Relaxed structures: YNiB2

Hydrostatic pressure was applied to YNiB2. The atoms and the lattice relaxed at each pressure.

YNiB2 (Amm2), relaxed in rev-vdW-DF2 (VASP):
{"group": "Amm2", "cell": {"a": 3.772, "b": 4.81, "c": 5.954}, "sites": [["B", "4e", 0.5, 0.1672, 0.2976], ["Ni", "2b", 0.5, 0, 0.6143], ["Y", "2a", 0, 0, 0.001]]}

YNiB2 (Amm2), relaxed in r2SCAN+rVV10+SOC (our DFT code):
{"group": "Amm2", "cell": {"a": 3.815, "b": 4.783, "c": 5.933}, "sites": [["B", "4e", 0.5, 0.1683, 0.2975], ["Ni", "2b", 0.5, 0, 0.614], ["Y", "2a", 0, 0, 0.0014]]}

YNiB2 (Amm2), relaxed in OFR2 (VASP):
{"group": "Amm2", "cell": {"a": 3.789, "b": 4.797, "c": 5.929}, "sites": [["B", "4e", 0.5, 0.1689, 0.2978], ["Ni", "2b", 0.5, 0, 0.6137], ["Y", "2a", 0, 0, 0.0011]]}

YNiB2 (Amm2), relaxed in HISS (our DFT code):
{"group": "Amm2", "cell": {"a": 3.808, "b": 4.769, "c": 5.936}, "sites": [["B", "4e", 0.5, 0.1669, 0.2975], ["Ni", "2b", 0.5, 0, 0.6145], ["Y", "2a", 0, 0, 0.0009]]}

YNiB2 (Amm2), relaxed in LDA (SIESTA):
{"group": "Amm2", "cell": {"a": 3.719, "b": 4.768, "c": 5.847}, "sites": [["B", "4e", 0.5, 0.17, 0.2973], ["Ni", "2b", 0.5, 0, 0.6124], ["Y", "2a", 0, 0, 0.0036]]}

YNiB2 (Amm2), at 2 GPa, relaxed in r2SCAN (our DFT code):
{"group": "Amm2", "cell": {"a": 3.799, "b": 4.776, "c": 5.92}, "sites": [["B", "4e", 0.5, 0.1681, 0.2975], ["Ni", "2b", 0.5, 0, 0.6141], ["Y", "2a", 0, 0, 0.0013]]}

YNiB2 (Amm2), at 2 GPa, relaxed in PBEsol (our DFT code):
{"group": "Amm2", "cell": {"a": 3.741, "b": 4.768, "c": 5.876}, "sites": [["B", "4e", 0.5, 0.169, 0.2977], ["Ni", "2b", 0.5, 0, 0.6129], ["Y", "2a", 0, 0, 0.0023]]}

YNiB2 (Amm2), at 2 GPa, relaxed in rev-vdW-DF2 (VASP):
{"group": "Amm2", "cell": {"a": 3.743, "b": 4.794, "c": 5.93}, "sites": [["B", "4e", 0.5, 0.1674, 0.2977], ["Ni", "2b", 0.5, 0, 0.614], ["Y", "2a", 0, 0, 0.001]]}

YNiB2 (Amm2), at 2 GPa, relaxed in r2SCAN+rVV10+SOC (our DFT code):
{"group": "Amm2", "cell": {"a": 3.787, "b": 4.767, "c": 5.91}, "sites": [["B", "4e", 0.5, 0.1684, 0.2977], ["Ni", "2b", 0.5, 0, 0.6138], ["Y", "2a", 0, 0, 0.0014]]}

YNiB2 (Amm2), at 2 GPa, relaxed in OFR2 (VASP):
{"group": "Amm2", "cell": {"a": 3.759, "b": 4.782, "c": 5.907}, "sites": [["B", "4e", 0.5, 0.169, 0.2979], ["Ni", "2b", 0.5, 0, 0.6135], ["Y", "2a", 0, 0, 0.0012]]}

YNiB2 (Amm2), at 2 GPa, relaxed in HISS (our DFT code):
{"group": "Amm2", "cell": {"a": 3.782, "b": 4.753, "c": 5.912}, "sites": [["B", "4e", 0.5, 0.167, 0.2976], ["Ni", "2b", 0.5, 0, 0.6143], ["Y", "2a", 0, 0, 0.0009]]}

YNiB2 (Amm2), at 2 GPa, relaxed in HSE06 (our DFT code):
{"group": "Amm2", "cell": {"a": 3.787, "b": 4.765, "c": 5.921}, "sites": [["B", "4e", 0.5, 0.1676, 0.2975], ["Ni", "2b", 0.5, 0, 0.614], ["Y", "2a", 0, 0, 0.0016]]}

YNiB2 (Amm2), at 4 GPa, relaxed in r2SCAN (our DFT code):
{"group": "Amm2", "cell": {"a": 3.773, "b": 4.761, "c": 5.898}, "sites": [["B", "4e", 0.5, 0.1682, 0.2976], ["Ni", "2b", 0.5, 0, 0.6138], ["Y", "2a", 0, 0, 0.0014]]}

YNiB2 (Amm2), at 4 GPa, relaxed in PBEsol (our DFT code):
{"group": "Amm2", "cell": {"a": 3.713, "b": 4.755, "c": 5.855}, "sites": [["B", "4e", 0.5, 0.1692, 0.2977], ["Ni", "2b", 0.5, 0, 0.6127], ["Y", "2a", 0, 0, 0.0024]]}

YNiB2 (Amm2), at 4 GPa, relaxed in rev-vdW-DF2 (VASP):
{"group": "Amm2", "cell": {"a": 3.714, "b": 4.78, "c": 5.908}, "sites": [["B", "4e", 0.5, 0.1675, 0.2978], ["Ni", "2b", 0.5, 0, 0.6138], ["Y", "2a", 0, 0, 0.0011]]}

YNiB2 (Amm2), at 4 GPa, relaxed in r2SCAN+rVV10+SOC (our DFT code):
{"group": "Amm2", "cell": {"a": 3.76, "b": 4.753, "c": 5.888}, "sites": [["B", "4e", 0.5, 0.1686, 0.2977], ["Ni", "2b", 0.5, 0, 0.6136], ["Y", "2a", 0, 0, 0.0014]]}

YNiB2 (Amm2), at 4 GPa, relaxed in OFR2 (VASP):
{"group": "Amm2", "cell": {"a": 3.732, "b": 4.767, "c": 5.885}, "sites": [["B", "4e", 0.5, 0.1691, 0.298], ["Ni", "2b", 0.5, 0, 0.6133], ["Y", "2a", 0, 0, 0.0012]]}

YNiB2 (Amm2), at 4 GPa, relaxed in HISS (our DFT code):
{"group": "Amm2", "cell": {"a": 3.757, "b": 4.739, "c": 5.889}, "sites": [["B", "4e", 0.5, 0.1672, 0.2978], ["Ni", "2b", 0.5, 0, 0.6141], ["Y", "2a", 0, 0, 0.0009]]}

YNiB2 (Amm2), at 4 GPa, relaxed in HSE06 (our DFT code):
{"group": "Amm2", "cell": {"a": 3.761, "b": 4.749, "c": 5.898}, "sites": [["B", "4e", 0.5, 0.1678, 0.2976], ["Ni", "2b", 0.5, 0, 0.6137], ["Y", "2a", 0, 0, 0.0016]]}

YNiB2 (Amm2), at 6 GPa, relaxed in r2SCAN (our DFT code):
{"group": "Amm2", "cell": {"a": 3.747, "b": 4.747, "c": 5.877}, "sites": [["B", "4e", 0.5, 0.1684, 0.2977], ["Ni", "2b", 0.5, 0, 0.6136], ["Y", "2a", 0, 0, 0.0014]]}

YNiB2 (Amm2), at 6 GPa, relaxed in PBEsol (our DFT code):
{"group": "Amm2", "cell": {"a": 3.687, "b": 4.743, "c": 5.835}, "sites": [["B", "4e", 0.5, 0.1693, 0.2978], ["Ni", "2b", 0.5, 0, 0.6125], ["Y", "2a", 0, 0, 0.0024]]}

YNiB2 (Amm2), at 6 GPa, relaxed in rev-vdW-DF2 (VASP):
{"group": "Amm2", "cell": {"a": 3.687, "b": 4.766, "c": 5.888}, "sites": [["B", "4e", 0.5, 0.1677, 0.2979], ["Ni", "2b", 0.5, 0, 0.6135], ["Y", "2a", 0, 0, 0.0011]]}

YNiB2 (Amm2), at 6 GPa, relaxed in r2SCAN+rVV10+SOC (our DFT code):
{"group": "Amm2", "cell": {"a": 3.735, "b": 4.739, "c": 5.868}, "sites": [["B", "4e", 0.5, 0.1687, 0.2978], ["Ni", "2b", 0.5, 0, 0.6133], ["Y", "2a", 0, 0, 0.0015]]}

YNiB2 (Amm2), at 6 GPa, relaxed in OFR2 (VASP):
{"group": "Amm2", "cell": {"a": 3.706, "b": 4.753, "c": 5.865}, "sites": [["B", "4e", 0.5, 0.1693, 0.2981], ["Ni", "2b", 0.5, 0, 0.613], ["Y", "2a", 0, 0, 0.0013]]}

YNiB2 (Amm2), at 6 GPa, relaxed in HISS (our DFT code):
{"group": "Amm2", "cell": {"a": 3.734, "b": 4.724, "c": 5.868}, "sites": [["B", "4e", 0.5, 0.1674, 0.2979], ["Ni", "2b", 0.5, 0, 0.6139], ["Y", "2a", 0, 0, 0.0009]]}

YNiB2 (Amm2), at 6 GPa, relaxed in HSE06 (our DFT code):
{"group": "Amm2", "cell": {"a": 3.736, "b": 4.735, "c": 5.877}, "sites": [["B", "4e", 0.5, 0.168, 0.2977], ["Ni", "2b", 0.5, 0, 0.6135], ["Y", "2a", 0, 0, 0.0016]]}

YNiB2 (Amm2), at 6 GPa, relaxed in LDA (SIESTA):
{"group": "Amm2", "cell": {"a": 3.642, "b": 4.73, "c": 5.789}, "sites": [["B", "4e", 0.5, 0.1702, 0.2976], ["Ni", "2b", 0.5, 0, 0.612], ["Y", "2a", 0, 0, 0.0034]]}
